Relaxed structures: AgZn2Ga

Films of AgZn2Ga with (11-20) faces were cut to different thicknesses. Each has the bulk's composition, and bare surfaces. Indices refer to the conventional cell of the ordered crystal (R3m). The in-plane lattice was held at the bulk's, and all atoms relaxed.

AgZn2Ga (R3m), relaxed in PBEsol:
{"group": "R3m", "cell": {"a": 2.902, "c": 25.596}, "sites": [["Ag", "3a", 0, 0, 0], ["Ga", "3a", 0, 0, 0.8336], ["Zn", "3a", 0, 0, 0.2503], ["Zn", "3a", 0, 0, 0.4169]]}

The (11-20) surface of AgZn2Ga (R3m), 4.4 Å film, relaxed in PBEsol:
12
Lattice="8.6948 0 0 -0.9685 4.9321 0 0 0 15.9019" pbc="T T F"
Ga 3.704 3.334 6.459
Zn 6.431 0.286 6.606
Zn 1.947 1.462 6.642
Ag 8.176 2.318 6.583
Ga 4.174 0.866 7.951
Zn 5.902 2.79 7.951
Zn 1.473 3.838 7.951
Ag -0.93 4.823 7.951
Zn 6.431 0.286 9.296
Zn 1.947 1.462 9.26
Ag 8.176 2.318 9.319
Ga 3.704 3.334 9.443

The (11-20) surface of AgZn2Ga (R3m), 5.8 Å film, relaxed in PBEsol:
16
Lattice="8.6948 0 0 -0.9685 4.9321 0 0 0 17.3529" pbc="T T F"
Ga 3.724 3.324 6.389
Ag 8.204 2.293 6.652
Zn 6.403 0.343 6.764
Zn 1.944 1.434 6.931
Zn 1.458 3.869 7.542
Zn 5.914 2.827 7.729
Ag 7.747 4.787 7.875
Ga 4.172 0.845 8.056
Ga 3.687 3.311 9.297
Ag 8.232 2.321 9.478
Zn 6.398 0.361 9.624
Zn 1.942 1.403 9.811
Zn 1.459 3.9 10.422
Zn 5.918 2.809 10.589
Ag 7.72 4.759 10.701
Ga 4.208 0.858 10.964

The (11-20) surface of AgZn2Ga (R3m), 7.3 Å film, relaxed in PBEsol:
20
Lattice="8.6948 0 0 -0.9685 4.9321 0 0 0 18.8038" pbc="T T F"
Zn 6.482 0.224 6.656
Ag 8.037 2.314 6.673
Ga 3.777 3.305 6.708
Zn 1.842 1.543 6.832
Zn 1.331 3.975 7.166
Ga 4.227 0.855 7.753
Ag 7.714 4.842 7.958
Zn 5.94 2.865 8.1
Zn 2.138 0.564 9.402
Zn 6.486 0.608 9.402
Ag 0.261 2.565 9.402
Ga 3.12 3.252 9.402
Zn 5.94 2.865 10.704
Ag 7.714 4.842 10.846
Ga 4.227 0.855 11.051
Zn 1.331 3.975 11.638
Zn 1.842 1.543 11.972
Zn 6.482 0.224 12.148
Ag 8.037 2.314 12.131
Ga 3.777 3.305 12.096

The (11-20) surface of AgZn2Ga (R3m), 8.7 Å film, relaxed in PBEsol:
24
Lattice="8.6948 0 0 -0.9685 4.9321 0 0 0 20.2548" pbc="T T F"
Zn 6.511 0.26 6.586
Ag 8.132 2.356 6.623
Ga 3.737 3.305 6.578
Zn 1.879 1.471 6.81
Ga 4.222 0.835 7.676
Zn 1.414 3.848 7.777
Ag 7.735 4.866 7.909
Zn 5.947 2.812 7.984
Zn 6.397 0.452 9.441
Ag -0.459 2.425 9.447
Ga 3.661 3.301 9.397
Zn 1.961 1.185 9.496
Zn 5.912 2.918 10.813
Zn 1.477 3.651 10.759
Ag -0.943 4.891 10.808
Ga 4.145 0.835 10.857
Zn 6.431 0.346 12.271
Ag 8.219 2.4 12.346
Zn 1.899 1.382 12.478
Ga 3.738 3.301 12.578
Zn 1.394 3.937 13.444
Ag 7.648 4.822 13.632
Ga 4.221 0.839 13.677
Zn 6.026 2.726 13.669
